RbCdClBr2 (P21/m)

The starting structure is a calculated one from the Alexandria database (agm004988440).

How was it computed?
Structure relaxed by r2SCAN in our DFT code. Also run on that structure: the hybrid HSE06 (our DFT code). Relaxed separately: PBEsol (our DFT code) and the machine-learned potential PET-OMAD-S.

Computing times, on virtual CPUs of a shared AMD EPYC server
Method | k-points | One run
r2SCAN (our DFT code) | 3×6×3 | 57 s on 1 CPU
PBEsol (our DFT code) | 3×6×3 | 31 s on 1 CPU
LAK (VASP) | 3×6×3 | not given
TASK (VASP) | 3×6×3 | not given
HSE06 (our DFT code) | 2×3×2 | 57 s on 1 CPU
HISS (our DFT code) | 2×3×2 | 58 s on 1 CPU
PET-OMAD-S | n/a | under 1 s on 1 CPU
One run is the wall time to compute the 10-atom cell from scratch, at fixed geometry with those k-points, plus any analysis of its bands, orbitals and charges, which differs between methods.

The formation energy's elemental references include the Br2 molecule.

What does the calculation predict?
Property | r2SCAN | HSE06 | PBEsol | PET-OMAD-S
Band gap (eV) | 3.64 | 4.25 | 3.00 | n/a
Formation energy (eV/atom) | −1.607 | n/a | −1.397 | −1.376
Volume per atom (Å³) | 32.60 | n/a | 31.59 | 31.77
Mean static permittivity | 7.9 | n/a | 8.4 | n/a
Bulk modulus (GPa) | n/a | n/a | 17 | 15
Harmonic-mean electron mass (m_e) | 0.408 | n/a | 0.361 | n/a

In r2SCAN the gap is indirect; the valence edge is mainly Br p. TASK in the program VASP disagrees on the harmonic-mean electron mass, giving 0.648 m_e.

What is known of its stability?
At 0 K, r2SCAN finds no imaginary vibration at the zone centre.

Where are the atoms?
data_RbCdClBr2
_symmetry_space_group_name_H-M 'P21/m'
_symmetry_Int_Tables_number 11
_cell_length_a 8.672
_cell_length_b 4.265
_cell_length_c 8.965
_cell_angle_alpha 90
_cell_angle_beta 100.52
_cell_angle_gamma 90
loop_
_atom_site_label
_atom_site_fract_x
_atom_site_fract_y
_atom_site_fract_z
Cl1 0.216 0.25 0.5772
Br1 0.8664 0.25 0.0936
Br2 0.4481 0.25 0.1659
Rb1 0.1507 0.75 0.3082
Cd1 0.3262 0.25 0.8551

Cd has 5 Br at 2.79 to 2.92 and 1 Cl at 2.50 Å.